Relaxed structures: Ti2NbN3

In Ti2NbN3, one Nb atom in 5 was replaced by V, Sn or W. All runs used one cell of 30 atoms, in which the atoms and the lattice relaxed.

V substituting for Nb in Ti2NbN3 (I4/mmm), 1 in 5, relaxed in PBEsol:
{"group": "I4/m", "cell": {"a": 6.723, "c": 12.737}, "sites": [["N", "2b", 0, 0, 0.5], ["N", "4e", 0, 0, 0.166], ["N", "8h", 0.096, 0.2942, 0], ["N", "16i", 0.0988, 0.3002, 0.3302], ["Nb", "8h", 0.1041, 0.298, 0.5], ["Ti", "4e", 0, 0, 0.3321], ["Ti", "16i", 0.0988, 0.2962, 0.1674], ["V", "2a", 0, 0, 0]]}

Sn substituting for Nb in Ti2NbN3 (I4/mmm), 1 in 5, relaxed in PBEsol:
{"group": "I4/m", "cell": {"a": 6.809, "c": 12.804}, "sites": [["N", "2b", 0, 0, 0.5], ["N", "4e", 0, 0, 0.1687], ["N", "8h", 0.097, 0.2957, 0], ["N", "16i", 0.1023, 0.2992, 0.3315], ["Nb", "8h", 0.0935, 0.2953, 0.5], ["Sn", "2a", 0, 0, 0], ["Ti", "4e", 0, 0, 0.3342], ["Ti", "16i", 0.1043, 0.3078, 0.1719]]}

W substituting for Nb in Ti2NbN3 (I4/mmm), 1 in 5, relaxed in PBEsol:
{"group": "I4/m", "cell": {"a": 6.748, "c": 12.765}, "sites": [["N", "2b", 0, 0, 0.5], ["N", "4e", 0, 0, 0.168], ["N", "8h", 0.0996, 0.2966, 0], ["N", "16i", 0.0998, 0.3002, 0.3305], ["Nb", "8h", 0.1, 0.2999, 0.5], ["Ti", "4e", 0, 0, 0.3321], ["Ti", "16i", 0.1003, 0.2996, 0.1686], ["W", "2a", 0, 0, 0]]}
